Relaxed structures from a DFT study of vanadium (V, which isn't a vacancy) on Be's site in BeO (P63mc)

They can include metastable forms and reference structures, such as a clean host or a free molecule. Learned potentials proposed many of the starting structures, and made any amorphous part.

A periodic cell (Be111O112V, charge -1, atomic moments summing to 3.3 μB), relaxed in r2SCAN:
224
Lattice="-1.3454 11.6517 -4.3705 -9.4179 6.991 4.3705 9.4179 -2.3303 8.741" pbc="T T T"
O -1.347 8.541 -2.72
O -2.702 10.865 -2.709
O 0.011 10.862 -2.709
O -4.052 13.206 -2.714
Be -1.346 10.106 -2.193
Be -2.692 12.427 -2.162
O -0.02 3.487 -0.636
O -1.392 5.518 -0.53
O -2.703 7.791 -0.534
O 0.002 7.785 -0.532
O -4.043 10.097 -0.533
O -1.347 10.102 -0.531
O 1.35 10.096 -0.53
O -5.385 12.424 -0.532
O -2.711 12.417 -0.497
O -6.713 14.735 -0.533
V 0.04 1.496 -0.181
Be -1.365 3.943 -0.004
Be -2.71 6.245 0.005
Be 0.001 6.227 -0.007
Be 1.351 8.548 0.001
Be -4.04 8.553 0.001
Be -1.346 8.552 -0.003
Be -5.379 10.877 -0.001
Be -2.695 10.873 0.006
Be 0.002 10.872 0.005
Be -6.723 13.196 0.003
Be -4.039 13.202 0.007
Be -8.057 15.503 0.005
Be -5.375 15.528 -0.002
Be -9.392 17.836 -0.005
O -4.022 8.55 1.65
O -6.688 8.559 1.616
O -8.048 10.893 1.625
O -5.37 10.882 1.648
O 2.674 10.878 1.648
O -5.379 15.536 1.65
O -4.04 3.884 1.652
O -1.35 3.895 1.658
O 1.348 3.895 1.661
O -5.382 6.213 1.657
O -2.696 6.224 1.659
O 0 6.218 1.652
O 2.698 6.22 1.661
O -1.34 8.546 1.652
O 1.347 8.545 1.655
O 4.037 8.547 1.657
O -2.688 10.873 1.658
O -0.005 10.871 1.658
O -9.42 13.204 1.658
O -6.718 13.21 1.652
O -4.036 13.21 1.659
O -1.346 13.205 1.654
O -8.066 15.524 1.659
O -0.004 1.556 1.872
Be 1.343 0.776 2.207
Be -2.685 3.104 2.182
Be 0 3.107 2.212
Be 2.683 3.1 2.18
Be -4.034 5.436 2.19
Be -1.346 5.439 2.186
Be 1.346 5.439 2.186
Be 4.034 5.429 2.188
Be -5.358 7.771 2.198
Be -2.683 7.772 2.191
Be 0.003 7.766 2.185
Be 2.692 7.768 2.193
Be -6.719 10.102 2.18
Be -4.032 10.1 2.188
Be -1.347 10.097 2.189
Be 1.336 10.098 2.188
Be 4.013 10.103 2.196
Be -8.061 12.441 2.199
Be -5.378 12.431 2.19
Be -2.689 12.43 2.182
Be -0.003 12.428 2.182
Be -9.418 14.761 2.188
Be -6.721 14.76 2.191
Be -4.038 14.761 2.188
Be -8.07 17.085 2.185
O -7.693 7.565 3.715
O 6.365 9.927 3.727
O 4.042 0.775 3.838
O -2.685 3.104 3.841
O 2.686 3.1 3.841
O 5.378 3.102 3.836
O -6.683 5.354 3.842
O -4.019 5.427 3.839
O -1.343 5.442 3.842
O 1.344 5.44 3.843
O 4.024 5.415 3.839
O 5.343 7.698 3.839
O -5.28 7.768 3.84
O -2.659 7.77 3.842
O 0.004 7.766 3.839
O 2.677 7.76 3.842
O -6.703 10.112 3.82
O -4.022 10.105 3.838
O -1.348 10.098 3.841
O 1.316 10.097 3.839
O 3.935 10.1 3.838
O -5.37 12.437 3.839
O -2.687 12.43 3.835
O -0.004 12.428 3.835
O -8.03 12.499 3.842
O -6.711 14.777 3.842
O -4.037 14.759 3.834
O 1.363 0.764 3.873
O 0 3.13 3.878
Be 4.034 -0.776 4.37
Be 2.692 1.548 4.376
Be -0.001 1.553 4.36
Be 5.379 1.552 4.371
Be -1.345 3.889 4.38
Be 1.345 3.888 4.38
Be 4.028 3.873 4.369
Be -5.372 6.206 4.362
Be -2.683 6.214 4.372
Be 0.001 6.213 4.373
Be 2.688 6.209 4.373
Be 5.368 6.19 4.372
Be -6.667 8.537 4.367
Be -3.998 8.548 4.375
Be -1.331 8.545 4.376
Be 1.34 8.543 4.373
Be 4.028 8.54 4.362
Be 6.709 8.533 4.365
Be -8.071 10.908 4.366
Be -5.375 10.879 4.367
Be -2.689 10.879 4.372
Be -0.011 10.876 4.372
Be 2.651 10.877 4.376
Be 5.309 10.866 4.366
Be -6.711 13.228 4.377
Be -4.032 13.205 4.372
Be -1.346 13.203 4.37
Be 1.34 13.205 4.372
Be -5.374 15.545 4.376
Be -2.69 15.525 4.367
O 6.691 -0.76 5.989
O 2.689 1.555 6.028
O 5.369 1.561 6.021
O -1.348 3.891 6.034
O 1.348 3.89 6.034
O 4.031 3.881 6.021
O 6.716 3.891 6.019
O -5.377 6.211 6.02
O -2.686 6.214 6.027
O 0.001 6.214 6.029
O 2.688 6.211 6.027
O 5.374 6.207 6.024
O -6.711 8.54 6.03
O -4.024 8.546 6.027
O -1.337 8.543 6.029
O 1.341 8.542 6.027
O 4.032 8.543 6.018
O -5.381 10.871 6.021
O -2.691 10.871 6.022
O -0.005 10.871 6.022
O 2.679 10.871 6.027
O -4.039 13.192 6.02
O -1.346 13.189 6.016
O 1.347 13.191 6.02
O -2.697 15.503 5.994
Be -1.346 14.748 6.549
Be 4.03 0.778 6.558
Be 6.718 0.782 6.552
Be 0 3.105 6.551
Be 2.691 3.106 6.558
Be 5.376 3.111 6.559
Be 8.058 3.122 6.567
Be -4.036 5.437 6.552
Be -1.341 5.441 6.569
Be 1.342 5.44 6.569
Be 4.036 5.433 6.555
Be 6.722 5.444 6.556
Be -5.377 7.765 6.554
Be -2.687 7.769 6.556
Be 0.002 7.762 6.569
Be 2.693 7.769 6.551
Be 5.379 7.767 6.552
Be -4.038 10.096 6.556
Be -1.346 10.098 6.557
Be 1.34 10.097 6.559
Be 4.033 10.096 6.555
Be -2.692 12.423 6.557
Be 0 12.422 6.558
Be 2.693 12.42 6.559
Be -4.042 14.74 6.569
O 4.022 0.781 8.209
O 6.706 0.79 8.197
O -0.001 3.101 8.196
O 2.689 3.106 8.203
O 5.368 3.118 8.211
O -4.036 5.44 8.2
O -1.339 5.442 8.228
O 1.34 5.44 8.227
O 4.036 5.435 8.202
O -2.693 7.771 8.197
O 0.001 7.758 8.228
O 2.695 7.77 8.195
O -1.347 10.095 8.203
O 1.343 10.095 8.205
O -2.696 12.41 8.207
O 0.002 12.408 8.209
O -1.345 14.72 8.185
Be 5.373 1.56 8.74
Be 1.343 3.871 8.735
Be 4.028 3.886 8.747
Be -2.701 6.222 8.735
Be 2.702 6.221 8.733
Be -1.355 8.548 8.738
Be 1.355 8.547 8.739
Be -2.694 10.869 8.742
Be -0.002 10.866 8.747
Be -1.347 13.193 8.736
Be 0.002 6.212 8.793
O 1.352 3.845 10.36
O -1.374 8.565 10.364
O 0.003 6.209 10.507
Be 2.698 3.085 10.941
Be -1.44 5.389 10.917
Be 1.448 5.381 10.908
Be -0.003 7.866 10.924

A periodic cell (Be111O112V, charge -3, atomic moments summing to 3.1 μB), relaxed in r2SCAN:
224
Lattice="-1.3454 11.6517 -4.3705 -9.4179 6.991 4.3705 9.4179 -2.3303 8.741" pbc="T T T"
O -1.349 8.544 -2.719
O -2.72 10.847 -2.682
O 0.025 10.839 -2.684
O -4.077 13.196 -2.684
Be -1.342 10.115 -2.178
Be -2.742 12.402 -2.1
O -0.048 3.443 -0.74
O -1.39 5.508 -0.528
O -2.702 7.791 -0.532
O -0.013 7.811 -0.528
O -4.054 10.085 -0.524
O -1.353 10.111 -0.514
O 1.361 10.098 -0.516
O -5.404 12.423 -0.524
O -6.715 14.739 -0.533
O -2.77 12.384 -0.427
Be -1.336 3.877 -0.005
Be -2.698 6.238 0.009
Be 0.018 6.214 -0.014
Be -4.045 8.546 0.014
Be 1.352 8.549 0
Be -1.348 8.56 0.004
Be -5.383 10.876 0.008
Be -2.71 10.86 0.037
Be 0.011 10.878 0.016
Be -6.733 13.2 0.013
Be -4.06 13.198 0.036
Be -8.059 15.521 0.009
Be -5.373 15.528 0.001
V 0.005 1.54 0.173
Be 1.271 3.418 0.158
O -5.389 6.204 1.647
O -6.692 8.567 1.592
O -4.025 8.554 1.649
O -8.041 10.898 1.597
O -5.36 10.89 1.642
O -9.432 13.208 1.646
O -6.715 13.212 1.649
O -4.039 3.883 1.652
O -1.361 3.923 1.683
O -2.703 6.231 1.662
O -0.003 6.238 1.663
O 2.709 6.243 1.665
O -1.343 8.551 1.66
O 1.353 8.55 1.66
O 4.051 8.559 1.661
O -2.686 10.864 1.682
O 0.002 10.864 1.677
O 2.688 10.878 1.661
O -4.045 13.216 1.68
O -1.347 13.203 1.655
O -8.065 15.518 1.663
O -5.379 15.535 1.654
O 1.371 3.953 1.761
Be 1.345 0.801 2.168
O -0.071 1.531 2.156
Be -2.676 3.103 2.191
Be 0.013 3.109 2.202
Be 2.688 3.104 2.218
Be -4.04 5.439 2.195
Be 4.032 5.436 2.185
Be -1.344 5.453 2.19
Be 1.354 5.468 2.186
Be -5.384 7.771 2.239
Be -2.695 7.777 2.198
Be 0.003 7.773 2.185
Be 2.705 7.779 2.19
Be -6.719 10.106 2.192
Be -4.04 10.095 2.203
Be -1.344 10.095 2.199
Be 1.348 10.1 2.194
Be 4.043 10.113 2.205
Be -8.071 12.43 2.242
Be -5.387 12.43 2.204
Be -2.689 12.432 2.181
Be -0.004 12.432 2.174
Be -9.419 14.758 2.196
Be -6.723 14.753 2.2
Be -4.043 14.763 2.196
Be -8.061 17.084 2.192
O -7.801 7.557 3.612
O 6.449 9.941 3.653
O 5.383 3.107 3.839
O -6.693 5.365 3.842
O -4.008 5.407 3.839
O 4.03 5.427 3.843
O -5.237 7.7 3.809
O 5.359 7.716 3.843
O -2.647 7.773 3.842
O 0.012 7.78 3.842
O 2.692 7.776 3.843
O -6.657 10.141 3.787
O -4.018 10.101 3.845
O -1.34 10.103 3.849
O 1.334 10.103 3.845
O 3.981 10.108 3.846
O -5.37 12.446 3.847
O -2.69 12.43 3.84
O -0.001 12.429 3.837
O -8.059 12.594 3.811
O -6.702 14.798 3.846
O -4.035 14.765 3.837
O 1.393 0.752 3.923
O 4.067 0.766 3.863
O -2.684 3.097 3.854
O 2.699 3.11 3.88
O 0.002 3.169 3.928
O -1.338 5.455 3.852
O 1.353 5.471 3.864
Be -0.003 1.551 4.299
Be 4.046 -0.776 4.379
Be 2.705 1.543 4.383
Be 5.386 1.554 4.372
Be -1.342 3.897 4.388
Be 1.349 3.905 4.386
Be 4.035 3.88 4.378
Be -8.088 6.235 4.366
Be -5.379 6.231 4.355
Be -2.688 6.219 4.365
Be 0.007 6.224 4.375
Be 2.695 6.223 4.374
Be 5.376 6.205 4.372
Be -4.045 8.527 4.364
Be -1.333 8.548 4.372
Be 1.353 8.55 4.371
Be 4.051 8.554 4.364
Be 6.762 8.577 4.374
Be -5.393 10.872 4.367
Be -2.696 10.874 4.37
Be -0.003 10.88 4.372
Be 2.683 10.879 4.376
Be -6.746 13.214 4.367
Be -4.04 13.208 4.373
Be -1.348 13.202 4.363
Be -5.372 15.549 4.379
Be -7.158 8.705 4.522
O 6.7 -0.749 5.97
O 2.699 1.558 6.044
O 5.37 1.568 6.019
O -1.356 3.896 6.041
O 1.356 3.895 6.043
O 4.039 3.888 6.028
O 6.716 3.894 6.018
O -5.367 6.201 6.03
O -2.685 6.219 6.021
O 0.001 6.221 6.027
O 2.696 6.219 6.026
O 5.374 6.203 6.025
O -4.009 8.548 6.028
O -1.332 8.548 6.022
O 1.347 8.548 6.021
O 4.031 8.543 6.022
O -5.374 10.881 6.033
O -2.69 10.874 6.021
O -0.002 10.873 6.021
O 2.675 10.875 6.026
O -4.033 13.202 6.023
O -1.345 13.184 6.011
O 1.345 13.191 6.019
O -2.684 15.503 5.969
O -6.648 8.536 6.131
Be 6.726 0.79 6.541
Be -0.001 3.1 6.535
Be -4.037 5.436 6.549
Be -2.686 7.774 6.545
Be -1.34 14.751 6.535
Be 4.037 0.781 6.563
Be 2.696 3.108 6.558
Be 5.383 3.114 6.564
Be 8.067 3.111 6.574
Be -1.346 5.444 6.559
Be 1.349 5.443 6.56
Be 4.039 5.435 6.56
Be 6.727 5.444 6.56
Be -5.354 7.758 6.558
Be 0.005 7.771 6.558
Be 2.697 7.772 6.551
Be 5.373 7.756 6.564
Be -4.043 10.095 6.551
Be -1.348 10.103 6.551
Be 1.342 10.102 6.558
Be 4.02 10.098 6.564
Be -2.693 12.425 6.555
Be 0.002 12.426 6.559
Be 2.694 12.427 6.56
Be -4.022 14.759 6.572
O 4.026 0.782 8.213
O 6.692 0.799 8.18
O -0.001 3.097 8.182
O 2.696 3.103 8.198
O 5.37 3.119 8.212
O -4.027 5.442 8.2
O -1.341 5.443 8.201
O 1.347 5.44 8.199
O 4.037 5.432 8.199
O -2.688 7.775 8.184
O 0.002 7.773 8.197
O 2.694 7.774 8.185
O -1.348 10.107 8.191
O 1.338 10.103 8.197
O -2.695 12.415 8.205
O 0.001 12.413 8.207
O -1.349 14.711 8.172
Be 6.766 -0.765 8.744
Be 2.688 1.556 8.743
Be 5.381 1.559 8.74
Be -1.339 3.876 8.722
Be 1.345 3.869 8.715
Be -2.695 6.227 8.723
Be 0.004 6.219 8.749
Be 2.704 6.224 8.731
Be -1.354 8.556 8.719
Be 1.357 8.554 8.734
Be -2.693 10.874 8.742
Be -1.345 13.201 8.738
Be 4.03 3.886 8.753
Be -0.004 10.872 8.752
O 1.344 3.834 10.321
O -1.386 8.573 10.326
O 0 6.218 10.38
Be 2.687 3.104 10.944
Be -1.382 5.419 10.872
Be 1.405 5.407 10.858
Be 0.002 7.837 10.87

A periodic cell (Be111O112V, charge -2, atomic moments summing to 3.8 μB), relaxed in r2SCAN:
224
Lattice="-1.3454 11.6517 -4.3705 -9.4179 6.991 4.3705 9.4179 -2.3303 8.741" pbc="T T T"
O -1.343 8.541 -2.716
O 0.025 10.845 -2.678
O -2.71 10.851 -2.681
O -4.066 13.201 -2.685
Be -1.342 10.11 -2.178
Be -2.707 12.421 -2.13
O -0.002 3.428 -0.726
O -1.378 5.489 -0.526
O -2.694 7.783 -0.53
O 0.003 7.778 -0.528
O -4.047 10.088 -0.523
O -1.345 10.099 -0.515
O 1.361 10.087 -0.517
O -5.398 12.427 -0.524
O -6.717 14.749 -0.531
O -2.749 12.396 -0.446
Be -1.328 3.844 0.002
Be -2.693 6.228 0.006
Be 0.002 6.207 -0.004
Be -4.039 8.546 0.004
Be -1.342 8.55 0.006
Be 1.353 8.542 0.006
Be -5.38 10.878 0
Be -2.701 10.865 0.026
Be 0.013 10.866 0.023
Be -6.729 13.205 0.006
Be -4.051 13.203 0.025
Be -8.066 15.528 0.005
V 0.022 1.546 0.155
O -6.693 8.568 1.586
O -8.04 10.894 1.593
O -5.367 10.886 1.646
O -1.343 13.207 1.65
O -4.039 3.888 1.656
O -1.353 3.918 1.687
O 1.357 3.919 1.691
O -5.39 6.219 1.654
O -2.7 6.229 1.662
O 0.003 6.225 1.66
O 2.706 6.229 1.663
O -4.033 8.547 1.653
O -1.342 8.545 1.661
O 1.354 8.547 1.661
O 4.048 8.554 1.656
O -2.69 10.864 1.676
O 0.002 10.865 1.676
O 2.689 10.88 1.656
O -9.42 13.201 1.654
O -6.724 13.209 1.655
O -4.044 13.213 1.674
O -8.065 15.521 1.661
O -5.385 15.539 1.654
O -0.013 1.562 2.135
Be 1.353 0.773 2.219
Be -2.679 3.104 2.189
Be 0 3.127 2.239
Be 2.68 3.1 2.193
Be -4.042 5.442 2.189
Be 4.04 5.435 2.186
Be -1.349 5.45 2.189
Be 1.354 5.451 2.191
Be -5.387 7.777 2.206
Be -2.694 7.774 2.19
Be 0.006 7.77 2.184
Be 2.706 7.776 2.192
Be -6.721 10.102 2.164
Be -4.037 10.097 2.193
Be -1.344 10.097 2.195
Be 1.351 10.101 2.193
Be 4.045 10.111 2.202
Be -8.068 12.424 2.205
Be -5.383 12.432 2.194
Be -2.684 12.433 2.176
Be -0.001 12.433 2.177
Be -9.416 14.757 2.191
Be -6.725 14.756 2.194
Be -4.042 14.764 2.189
Be -8.064 17.08 2.194
O -7.79 7.603 3.625
O 6.455 9.944 3.647
O 4.057 0.771 3.848
O 5.384 3.107 3.834
O -6.702 5.384 3.845
O -4.028 5.435 3.838
O 4.033 5.426 3.838
O -1.347 5.46 3.847
O 1.352 5.46 3.85
O 5.363 7.717 3.84
O -5.323 7.774 3.844
O -2.674 7.775 3.84
O 0.006 7.778 3.837
O 2.692 7.773 3.839
O -6.693 10.121 3.8
O -4.027 10.106 3.841
O -1.342 10.1 3.844
O 1.336 10.101 3.841
O 3.984 10.108 3.842
O -5.372 12.436 3.842
O -2.691 12.43 3.835
O 0.002 12.431 3.835
O -8.039 12.478 3.846
O -6.713 14.77 3.845
O -4.04 14.76 3.831
O 1.4 0.745 3.92
O -2.689 3.108 3.851
O 2.692 3.107 3.856
O 0 3.176 3.925
Be 0.001 1.553 4.314
Be 4.043 -0.778 4.377
Be 2.706 1.546 4.389
Be 5.385 1.556 4.37
Be -4.033 3.885 4.372
Be -1.35 3.904 4.391
Be 1.35 3.902 4.389
Be 4.036 3.88 4.37
Be -5.393 6.222 4.362
Be -2.693 6.221 4.37
Be 0.003 6.224 4.371
Be 2.698 6.223 4.368
Be 5.381 6.209 4.37
Be -8.114 6.259 4.375
Be -4.03 8.547 4.372
Be -1.339 8.548 4.37
Be 1.353 8.55 4.369
Be -6.791 8.562 4.374
Be 4.056 8.555 4.361
Be 6.769 8.587 4.374
Be -8.088 10.823 4.376
Be -5.383 10.877 4.367
Be -2.691 10.879 4.367
Be 0.001 10.88 4.369
Be 2.687 10.877 4.375
Be -6.721 13.213 4.378
Be -4.034 13.208 4.372
Be -1.345 13.204 4.359
Be -5.374 15.543 4.378
O 2.701 1.561 6.04
O 5.375 1.566 6.016
O -1.355 3.895 6.039
O 1.361 3.895 6.036
O 4.039 3.887 6.02
O 6.724 3.891 6.019
O -5.375 6.212 6.025
O -2.689 6.221 6.021
O 0.004 6.22 6.021
O 2.696 6.217 6.018
O 5.379 6.204 6.024
O -1.337 8.55 6.017
O 1.347 8.55 6.018
O 4.036 8.546 6.02
O -4.022 8.55 6.024
O -5.381 10.875 6.023
O -2.69 10.874 6.017
O -0.003 10.877 6.017
O 2.68 10.879 6.027
O -4.033 13.2 6.021
O -1.344 13.188 6.007
O 1.346 13.2 6.018
O -2.684 15.502 5.962
O -6.689 8.539 6.061
Be 6.728 0.784 6.538
Be 0.003 3.104 6.537
Be -4.039 5.441 6.549
Be -2.688 7.775 6.546
Be 2.699 7.773 6.542
Be -1.341 14.753 6.532
Be 4.04 0.782 6.562
Be 2.7 3.11 6.562
Be 5.384 3.113 6.559
Be 8.068 3.105 6.574
Be -1.345 5.444 6.555
Be 1.351 5.443 6.558
Be 4.042 5.436 6.554
Be 6.728 5.442 6.559
Be -5.371 7.767 6.56
Be 0.005 7.771 6.551
Be 5.378 7.761 6.56
Be -4.039 10.1 6.553
Be -1.346 10.104 6.551
Be 1.343 10.106 6.552
Be 4.029 10.1 6.56
Be -2.689 12.427 6.555
Be 0.002 12.43 6.558
Be 2.692 12.43 6.559
Be -4.022 14.759 6.571
O 4.032 0.782 8.211
O 6.7 0.798 8.175
O -0.001 3.1 8.181
O 2.699 3.107 8.203
O 5.376 3.116 8.21
O -4.034 5.436 8.196
O -1.345 5.444 8.196
O 1.348 5.444 8.198
O 4.041 5.433 8.197
O -2.691 7.777 8.183
O 0.003 7.775 8.193
O 2.696 7.777 8.179
O -1.345 10.107 8.194
O 1.343 10.105 8.195
O -2.689 12.418 8.205
O 0.001 12.415 8.208
O -1.345 14.719 8.169
Be 6.777 -0.765 8.742
Be 2.694 1.555 8.741
Be 5.386 1.557 8.74
Be -1.342 3.876 8.717
Be 1.344 3.873 8.712
Be 4.036 3.887 8.746
Be -2.698 6.226 8.719
Be 0.001 6.22 8.739
Be 2.706 6.227 8.715
Be -1.353 8.555 8.718
Be 1.359 8.554 8.72
Be -2.691 10.877 8.741
Be 0.001 10.873 8.745
Be -1.343 13.206 8.737
O 1.346 3.846 10.325
O -2.717 6.239 10.334
O -1.374 8.567 10.332
O 0.003 6.218 10.377
Be 2.682 3.106 10.947
Be -1.386 5.415 10.868
Be 1.395 5.411 10.855
Be 0.001 7.822 10.868

A periodic cell (Be111O112V, atomic moments summing to 2.7 μB), relaxed in r2SCAN:
224
Lattice="-1.3454 11.6517 -4.3705 -9.4179 6.991 4.3705 9.4179 -2.3303 8.741" pbc="T T T"
O -1.347 8.545 -2.723
O -2.702 10.862 -2.72
O 0.004 10.87 -2.722
O -4.05 13.2 -2.723
Be -1.346 10.1 -2.189
Be -2.701 12.419 -2.158
O 0.033 3.455 -0.612
O -1.374 5.51 -0.535
O -2.699 7.788 -0.535
O 0.001 7.791 -0.535
O -4.042 10.098 -0.534
O -1.348 10.105 -0.535
O 1.346 10.103 -0.535
O -5.383 12.425 -0.534
O -2.704 12.42 -0.513
O -6.714 14.745 -0.536
V -0.068 1.552 -0.233
Be -1.353 3.982 0.002
Be -2.704 6.246 0.005
Be 0.008 6.245 -0.003
Be -4.038 8.552 0.001
Be -1.347 8.556 0
Be 1.35 8.556 0
Be -5.379 10.877 0.001
Be -2.695 10.873 0.007
Be -0.001 10.876 0.005
Be -6.721 13.202 -0.001
Be -4.037 13.203 0.007
Be -8.056 15.511 0.002
Be -9.361 17.819 0
O -4.033 3.881 1.648
O -1.343 3.893 1.649
O -4.025 8.548 1.65
O -6.699 8.556 1.631
O -8.045 10.9 1.626
O 2.673 10.877 1.647
O -6.716 13.217 1.648
O -5.377 15.539 1.647
O 1.353 3.895 1.656
O -5.377 6.212 1.654
O -2.691 6.222 1.656
O 0.002 6.219 1.651
O 2.697 6.219 1.659
O -1.342 8.546 1.652
O 1.344 8.546 1.653
O 4.032 8.543 1.655
O -5.372 10.881 1.651
O -2.689 10.874 1.656
O -0.007 10.873 1.656
O -9.416 13.211 1.654
O -4.034 13.209 1.655
O -1.345 13.205 1.653
O -8.067 15.533 1.653
O -0.01 1.553 1.787
Be 1.348 0.777 2.203
Be -2.685 3.105 2.182
Be 0.005 3.114 2.21
Be 2.689 3.103 2.187
Be -4.028 5.436 2.188
Be -1.343 5.445 2.19
Be 1.347 5.443 2.192
Be 4.031 5.425 2.188
Be -5.355 7.769 2.189
Be -2.683 7.773 2.191
Be 0.001 7.77 2.187
Be 2.684 7.766 2.192
Be -6.715 10.107 2.181
Be -4.03 10.101 2.188
Be -1.347 10.097 2.19
Be 1.332 10.098 2.188
Be 4 10.096 2.185
Be -5.376 12.434 2.187
Be -2.688 12.429 2.185
Be -0.002 12.428 2.186
Be -8.055 12.457 2.189
Be -9.416 14.768 2.186
Be -6.719 14.767 2.187
Be -4.037 14.76 2.186
Be -8.069 17.09 2.186
O 6.392 9.887 3.748
O 4.04 0.777 3.839
O -2.682 3.103 3.836
O 2.684 3.098 3.842
O 5.38 3.103 3.839
O -6.688 5.383 3.835
O -4.018 5.429 3.837
O -1.342 5.439 3.841
O 1.34 5.436 3.844
O 4.018 5.408 3.84
O -7.796 7.631 3.764
O 5.326 7.681 3.835
O -5.309 7.766 3.837
O -2.668 7.768 3.842
O -0.001 7.763 3.84
O 2.668 7.754 3.842
O -6.716 10.109 3.831
O -4.027 10.101 3.838
O -1.35 10.097 3.842
O 1.316 10.095 3.84
O 3.94 10.089 3.835
O -5.373 12.434 3.837
O -2.687 12.429 3.837
O -0.001 12.428 3.838
O -8.028 12.511 3.838
O -6.713 14.784 3.838
O -4.039 14.758 3.833
O 1.354 0.769 3.855
O 0 3.12 3.861
Be 4.031 -0.774 4.368
Be 2.69 1.548 4.377
Be 0 1.553 4.368
Be 5.38 1.553 4.372
Be -4.026 3.878 4.368
Be -1.343 3.888 4.38
Be 1.345 3.885 4.382
Be 4.026 3.868 4.373
Be -5.359 6.206 4.365
Be -2.681 6.214 4.375
Be -0.001 6.213 4.378
Be 2.681 6.202 4.377
Be 5.357 6.171 4.375
Be -6.651 8.539 4.373
Be -4.004 8.545 4.374
Be -1.336 8.543 4.378
Be 1.333 8.541 4.376
Be 4.007 8.523 4.365
Be 6.653 8.453 4.375
Be 5.267 10.837 4.374
Be -5.37 10.879 4.369
Be -2.69 10.877 4.372
Be -0.013 10.875 4.373
Be 2.645 10.874 4.375
Be -8.03 10.963 4.377
Be -6.703 13.241 4.377
Be -4.032 13.202 4.369
Be -1.344 13.202 4.371
Be -5.376 15.546 4.372
Be -2.692 15.518 4.359
O 6.69 -0.77 5.998
O 2.69 1.554 6.027
O 5.378 1.555 6.027
O -1.346 3.889 6.034
O 1.347 3.888 6.035
O 4.033 3.877 6.024
O 6.72 3.892 6.018
O -5.377 6.214 6.018
O -2.686 6.215 6.03
O 0 6.213 6.035
O 2.686 6.208 6.032
O 5.373 6.205 6.026
O -6.718 8.544 6.024
O -4.028 8.545 6.026
O -1.339 8.543 6.032
O 1.34 8.542 6.031
O 4.029 8.539 6.017
O -5.382 10.869 6.021
O -2.691 10.871 6.024
O -0.004 10.873 6.024
O 2.682 10.871 6.025
O -4.042 13.188 6.018
O -1.345 13.196 6.024
O 1.35 13.195 6.019
O -2.702 15.496 5.995
Be 4.031 0.777 6.557
Be 6.724 0.778 6.55
Be 0.001 3.104 6.554
Be 2.691 3.104 6.559
Be 5.38 3.109 6.558
Be 8.062 3.134 6.556
Be -4.035 5.438 6.552
Be -1.342 5.44 6.569
Be 1.34 5.439 6.571
Be 4.034 5.429 6.559
Be 6.722 5.443 6.556
Be -5.377 7.767 6.558
Be -2.688 7.77 6.557
Be 0 7.762 6.57
Be 2.689 7.765 6.555
Be 5.372 7.76 6.559
Be -4.036 10.095 6.558
Be -1.346 10.098 6.557
Be 1.339 10.098 6.558
Be 4.027 10.091 6.559
Be -2.693 12.421 6.556
Be 0.002 12.424 6.556
Be 2.694 12.421 6.556
Be -4.055 14.726 6.557
Be -1.347 14.748 6.551
O 4.035 0.777 8.208
O 6.748 0.763 8.206
O 0.002 3.102 8.202
O 2.692 3.106 8.207
O 5.382 3.109 8.21
O -4.038 5.442 8.201
O -1.34 5.441 8.235
O 1.337 5.442 8.238
O 4.037 5.434 8.206
O -2.692 7.771 8.204
O 0.001 7.759 8.236
O 2.695 7.769 8.2
O -1.345 10.099 8.206
O 1.344 10.1 8.204
O -2.693 12.419 8.207
O 0.002 12.423 8.208
O -1.347 14.76 8.202
Be 2.691 1.553 8.741
Be 5.383 1.554 8.741
Be 1.346 3.872 8.738
Be 4.035 3.882 8.744
Be -2.705 6.222 8.732
Be 2.702 6.22 8.736
Be -1.354 8.552 8.736
Be 1.359 8.552 8.733
Be -2.693 10.872 8.74
Be 0 10.874 8.742
Be -1.345 13.198 8.739
Be -0.004 6.214 8.782
O 1.351 3.859 10.376
O -1.363 8.567 10.374
O -0.014 6.214 10.539
Be 2.704 3.087 10.928
Be -1.463 5.364 10.892
Be 1.439 5.39 10.909
Be 0.011 7.889 10.904
